Relaxed structures: Ti6HfNb2In3

Biaxial strain was applied to Ti6HfNb2In3 in the (001) plane. Positive strain is tensile. Indices refer to the conventional cell of the ordered crystal (Cmmm). On the tetragonal axes of the simpler crystal in which Hf and Nb aren't told apart, (001) is of the type {001}. The atoms and the rest of the lattice relaxed, so that the only stress is the imposed one.

Ti6HfNb2In3 (Cmmm), relaxed in r2SCAN+rVV10+SOC:
{"group": "Cmmm", "cell": {"a": 4.765, "b": 14.232, "c": 6.528}, "sites": [["Hf", "2b", 0, 0.5, 0], ["In", "2c", 0, 0.5, 0.5], ["In", "4j", 0, 0.1652, 0.5], ["Nb", "4i", 0, 0.1614, 0], ["Ti", "4k", 0, 0, 0.2409], ["Ti", "8n", 0, 0.3279, 0.2316]]}

Ti6HfNb2In3 (Cmmm), relaxed in HSE12+SOC:
{"group": "Cmmm", "cell": {"a": 4.76, "b": 14.237, "c": 6.587}, "sites": [["Hf", "2b", 0, 0.5, 0], ["In", "2c", 0, 0.5, 0.5], ["In", "4j", 0, 0.1646, 0.5], ["Nb", "4i", 0, 0.1606, 0], ["Ti", "4k", 0, 0, 0.2413], ["Ti", "8n", 0, 0.3267, 0.23]]}

Ti6HfNb2In3 (Cmmm), -2.4% biaxial strain in the (001) plane, relaxed in r2SCAN:
{"group": "Cmmm", "cell": {"a": 4.666, "b": 13.948, "c": 6.768}, "sites": [["Hf", "2b", 0, 0.5, 0], ["In", "2c", 0, 0.5, 0.5], ["In", "4j", 0, 0.1656, 0.5], ["Nb", "4i", 0, 0.1613, 0], ["Ti", "4k", 0, 0, 0.2417], ["Ti", "8n", 0, 0.328, 0.2295]]}

Ti6HfNb2In3 (Cmmm), -2.4% biaxial strain in the (001) plane, relaxed in PBEsol:
{"group": "Cmmm", "cell": {"a": 4.635, "b": 13.844, "c": 6.653}, "sites": [["Hf", "2b", 0, 0.5, 0], ["In", "2c", 0, 0.5, 0.5], ["In", "4j", 0, 0.1655, 0.5], ["Nb", "4i", 0, 0.1624, 0], ["Ti", "4k", 0, 0, 0.2384], ["Ti", "8n", 0, 0.3282, 0.2288]]}

Ti6HfNb2In3 (Cmmm), -2.4% biaxial strain in the (001) plane, relaxed in r2SCAN+rVV10+SOC:
{"group": "Cmmm", "cell": {"a": 4.651, "b": 13.891, "c": 6.735}, "sites": [["Hf", "2b", 0, 0.5, 0], ["In", "2c", 0, 0.5, 0.5], ["In", "4j", 0, 0.1656, 0.5], ["Nb", "4i", 0, 0.1614, 0], ["Ti", "4k", 0, 0, 0.242], ["Ti", "8n", 0, 0.3282, 0.2306]]}

Ti6HfNb2In3 (Cmmm), -2.4% biaxial strain in the (001) plane, relaxed in HSE06:
{"group": "Cmmm", "cell": {"a": 4.651, "b": 13.915, "c": 6.797}, "sites": [["Hf", "2b", 0, 0.5, 0], ["In", "2c", 0, 0.5, 0.5], ["In", "4j", 0, 0.1654, 0.5], ["Nb", "4i", 0, 0.1606, 0], ["Ti", "4k", 0, 0, 0.2425], ["Ti", "8n", 0, 0.3273, 0.2283]]}

Ti6HfNb2In3 (Cmmm), -2.4% biaxial strain in the (001) plane, relaxed in HSE12+SOC:
{"group": "Cmmm", "cell": {"a": 4.646, "b": 13.894, "c": 6.786}, "sites": [["Hf", "2b", 0, 0.5, 0], ["In", "2c", 0, 0.5, 0.5], ["In", "4j", 0, 0.1652, 0.5], ["Nb", "4i", 0, 0.1605, 0], ["Ti", "4k", 0, 0, 0.2427], ["Ti", "8n", 0, 0.3273, 0.2291]]}

Ti6HfNb2In3 (Cmmm), -1.2% biaxial strain in the (001) plane, relaxed in r2SCAN:
{"group": "Cmmm", "cell": {"a": 4.723, "b": 14.12, "c": 6.659}, "sites": [["Hf", "2b", 0, 0.5, 0], ["In", "2c", 0, 0.5, 0.5], ["In", "4j", 0, 0.1654, 0.5], ["Nb", "4i", 0, 0.1613, 0], ["Ti", "4k", 0, 0, 0.2411], ["Ti", "8n", 0, 0.3279, 0.2301]]}

Ti6HfNb2In3 (Cmmm), -1.2% biaxial strain in the (001) plane, relaxed in PBEsol:
{"group": "Cmmm", "cell": {"a": 4.692, "b": 14.014, "c": 6.544}, "sites": [["Hf", "2b", 0, 0.5, 0], ["In", "2c", 0, 0.5, 0.5], ["In", "4j", 0, 0.1654, 0.5], ["Nb", "4i", 0, 0.1625, 0], ["Ti", "4k", 0, 0, 0.2379], ["Ti", "8n", 0, 0.3282, 0.2292]]}

Ti6HfNb2In3 (Cmmm), -1.2% biaxial strain in the (001) plane, relaxed in r2SCAN+rVV10+SOC:
{"group": "Cmmm", "cell": {"a": 4.708, "b": 14.062, "c": 6.627}, "sites": [["Hf", "2b", 0, 0.5, 0], ["In", "2c", 0, 0.5, 0.5], ["In", "4j", 0, 0.1654, 0.5], ["Nb", "4i", 0, 0.1614, 0], ["Ti", "4k", 0, 0, 0.2416], ["Ti", "8n", 0, 0.328, 0.2312]]}

Ti6HfNb2In3 (Cmmm), -1.2% biaxial strain in the (001) plane, relaxed in HSE06:
{"group": "Cmmm", "cell": {"a": 4.708, "b": 14.086, "c": 6.691}, "sites": [["Hf", "2b", 0, 0.5, 0], ["In", "2c", 0, 0.5, 0.5], ["In", "4j", 0, 0.165, 0.5], ["Nb", "4i", 0, 0.1608, 0], ["Ti", "4k", 0, 0, 0.2415], ["Ti", "8n", 0, 0.3269, 0.229]]}

Ti6HfNb2In3 (Cmmm), -1.2% biaxial strain in the (001) plane, relaxed in HSE12+SOC:
{"group": "Cmmm", "cell": {"a": 4.703, "b": 14.064, "c": 6.681}, "sites": [["Hf", "2b", 0, 0.5, 0], ["In", "2c", 0, 0.5, 0.5], ["In", "4j", 0, 0.1648, 0.5], ["Nb", "4i", 0, 0.1606, 0], ["Ti", "4k", 0, 0, 0.2418], ["Ti", "8n", 0, 0.327, 0.2296]]}

Ti6HfNb2In3 (Cmmm), +1.2% biaxial strain in the (001) plane, relaxed in r2SCAN:
{"group": "Cmmm", "cell": {"a": 4.838, "b": 14.463, "c": 6.466}, "sites": [["Hf", "2b", 0, 0.5, 0], ["In", "2c", 0, 0.5, 0.5], ["In", "4j", 0, 0.165, 0.5], ["Nb", "4i", 0, 0.1616, 0], ["Ti", "4k", 0, 0, 0.2386], ["Ti", "8n", 0, 0.3275, 0.2308]]}

Ti6HfNb2In3 (Cmmm), +1.2% biaxial strain in the (001) plane, relaxed in PBEsol:
{"group": "Cmmm", "cell": {"a": 4.806, "b": 14.354, "c": 6.359}, "sites": [["Hf", "2b", 0, 0.5, 0], ["In", "2c", 0, 0.5, 0.5], ["In", "4j", 0, 0.1652, 0.5], ["Nb", "4i", 0, 0.1627, 0], ["Ti", "4k", 0, 0, 0.2365], ["Ti", "8n", 0, 0.328, 0.23]]}

Ti6HfNb2In3 (Cmmm), +1.2% biaxial strain in the (001) plane, relaxed in r2SCAN+rVV10+SOC:
{"group": "Cmmm", "cell": {"a": 4.822, "b": 14.403, "c": 6.437}, "sites": [["Hf", "2b", 0, 0.5, 0], ["In", "2c", 0, 0.5, 0.5], ["In", "4j", 0, 0.1651, 0.5], ["Nb", "4i", 0, 0.1614, 0], ["Ti", "4k", 0, 0, 0.2398], ["Ti", "8n", 0, 0.3277, 0.2319]]}

Ti6HfNb2In3 (Cmmm), +1.2% biaxial strain in the (001) plane, relaxed in HSE06:
{"group": "Cmmm", "cell": {"a": 4.822, "b": 14.428, "c": 6.509}, "sites": [["Hf", "2b", 0, 0.5, 0], ["In", "2c", 0, 0.5, 0.5], ["In", "4j", 0, 0.1645, 0.5], ["Nb", "4i", 0, 0.1608, 0], ["Ti", "4k", 0, 0, 0.24], ["Ti", "8n", 0, 0.3264, 0.23]]}

Ti6HfNb2In3 (Cmmm), +1.2% biaxial strain in the (001) plane, relaxed in HSE12+SOC:
{"group": "Cmmm", "cell": {"a": 4.817, "b": 14.406, "c": 6.506}, "sites": [["Hf", "2b", 0, 0.5, 0], ["In", "2c", 0, 0.5, 0.5], ["In", "4j", 0, 0.1645, 0.5], ["Nb", "4i", 0, 0.1605, 0], ["Ti", "4k", 0, 0, 0.2412], ["Ti", "8n", 0, 0.3265, 0.2307]]}

Ti6HfNb2In3 (Cmmm), +2.4% biaxial strain in the (001) plane, relaxed in r2SCAN:
{"group": "Cmmm", "cell": {"a": 4.895, "b": 14.634, "c": 6.383}, "sites": [["Hf", "2b", 0, 0.5, 0], ["In", "2c", 0, 0.5, 0.5], ["In", "4j", 0, 0.1649, 0.5], ["Nb", "4i", 0, 0.1616, 0], ["Ti", "4k", 0, 0, 0.2377], ["Ti", "8n", 0, 0.3273, 0.2312]]}

Ti6HfNb2In3 (Cmmm), +2.4% biaxial strain in the (001) plane, relaxed in PBEsol:
{"group": "Cmmm", "cell": {"a": 4.863, "b": 14.525, "c": 6.278}, "sites": [["Hf", "2b", 0, 0.5, 0], ["In", "2c", 0, 0.5, 0.5], ["In", "4j", 0, 0.1651, 0.5], ["Nb", "4i", 0, 0.1628, 0], ["Ti", "4k", 0, 0, 0.2362], ["Ti", "8n", 0, 0.3279, 0.2306]]}

Ti6HfNb2In3 (Cmmm), +2.4% biaxial strain in the (001) plane, relaxed in r2SCAN+rVV10+SOC:
{"group": "Cmmm", "cell": {"a": 4.88, "b": 14.574, "c": 6.357}, "sites": [["Hf", "2b", 0, 0.5, 0], ["In", "2c", 0, 0.5, 0.5], ["In", "4j", 0, 0.165, 0.5], ["Nb", "4i", 0, 0.1614, 0], ["Ti", "4k", 0, 0, 0.2391], ["Ti", "8n", 0, 0.3275, 0.2322]]}

Ti6HfNb2In3 (Cmmm), +2.4% biaxial strain in the (001) plane, relaxed in HSE06:
{"group": "Cmmm", "cell": {"a": 4.879, "b": 14.599, "c": 6.419}, "sites": [["Hf", "2b", 0, 0.5, 0], ["In", "2c", 0, 0.5, 0.5], ["In", "4j", 0, 0.1643, 0.5], ["Nb", "4i", 0, 0.1606, 0], ["Ti", "4k", 0, 0, 0.2381], ["Ti", "8n", 0, 0.3262, 0.2303]]}

Ti6HfNb2In3 (Cmmm), +2.4% biaxial strain in the (001) plane, relaxed in HSE12+SOC:
{"group": "Cmmm", "cell": {"a": 4.874, "b": 14.577, "c": 6.428}, "sites": [["Hf", "2b", 0, 0.5, 0], ["In", "2c", 0, 0.5, 0.5], ["In", "4j", 0, 0.1644, 0.5], ["Nb", "4i", 0, 0.1604, 0], ["Ti", "4k", 0, 0, 0.241], ["Ti", "8n", 0, 0.3263, 0.2313]]}

Ti6HfNb2In3 (Cmmm), +2.4% biaxial strain in the (001) plane, other dimensions held, relaxed in r2SCAN:
{"group": "Cmmm", "cell": {"a": 4.895, "b": 14.634, "c": 6.558}, "sites": [["Hf", "2b", 0, 0.5, 0], ["In", "2c", 0, 0.5, 0.5], ["In", "4j", 0, 0.1649, 0.5], ["Nb", "4i", 0, 0.1614, 0], ["Ti", "4k", 0, 0, 0.2367], ["Ti", "8n", 0, 0.327, 0.2286]]}

Ti6HfNb2In3 (Cmmm), +2.4% biaxial strain in the (001) plane, other dimensions held, relaxed in PBEsol:
{"group": "Cmmm", "cell": {"a": 4.863, "b": 14.525, "c": 6.446}, "sites": [["Hf", "2b", 0, 0.5, 0], ["In", "2c", 0, 0.5, 0.5], ["In", "4j", 0, 0.1651, 0.5], ["Nb", "4i", 0, 0.1625, 0], ["Ti", "4k", 0, 0, 0.2347], ["Ti", "8n", 0, 0.3275, 0.2279]]}

Ti6HfNb2In3 (Cmmm), +2.4% biaxial strain in the (001) plane, other dimensions held, relaxed in r2SCAN+rVV10+SOC:
{"group": "Cmmm", "cell": {"a": 4.88, "b": 14.574, "c": 6.528}, "sites": [["Hf", "2b", 0, 0.5, 0], ["In", "2c", 0, 0.5, 0.5], ["In", "4j", 0, 0.165, 0.5], ["Nb", "4i", 0, 0.1612, 0], ["Ti", "4k", 0, 0, 0.2382], ["Ti", "8n", 0, 0.3273, 0.2299]]}

Ti6HfNb2In3 (Cmmm), +2.4% biaxial strain in the (001) plane, other dimensions held, relaxed in HSE06:
{"group": "Cmmm", "cell": {"a": 4.879, "b": 14.599, "c": 6.597}, "sites": [["Hf", "2b", 0, 0.5, 0], ["In", "2c", 0, 0.5, 0.5], ["In", "4j", 0, 0.1644, 0.5], ["Nb", "4i", 0, 0.1606, 0], ["Ti", "4k", 0, 0, 0.2381], ["Ti", "8n", 0, 0.326, 0.2279]]}

Ti6HfNb2In3 (Cmmm), +2.4% biaxial strain in the (001) plane, other dimensions held, relaxed in HSE12+SOC:
{"group": "Cmmm", "cell": {"a": 4.874, "b": 14.577, "c": 6.589}, "sites": [["Hf", "2b", 0, 0.5, 0], ["In", "2c", 0, 0.5, 0.5], ["In", "4j", 0, 0.1644, 0.5], ["Nb", "4i", 0, 0.1603, 0], ["Ti", "4k", 0, 0, 0.2398], ["Ti", "8n", 0, 0.326, 0.2287]]}
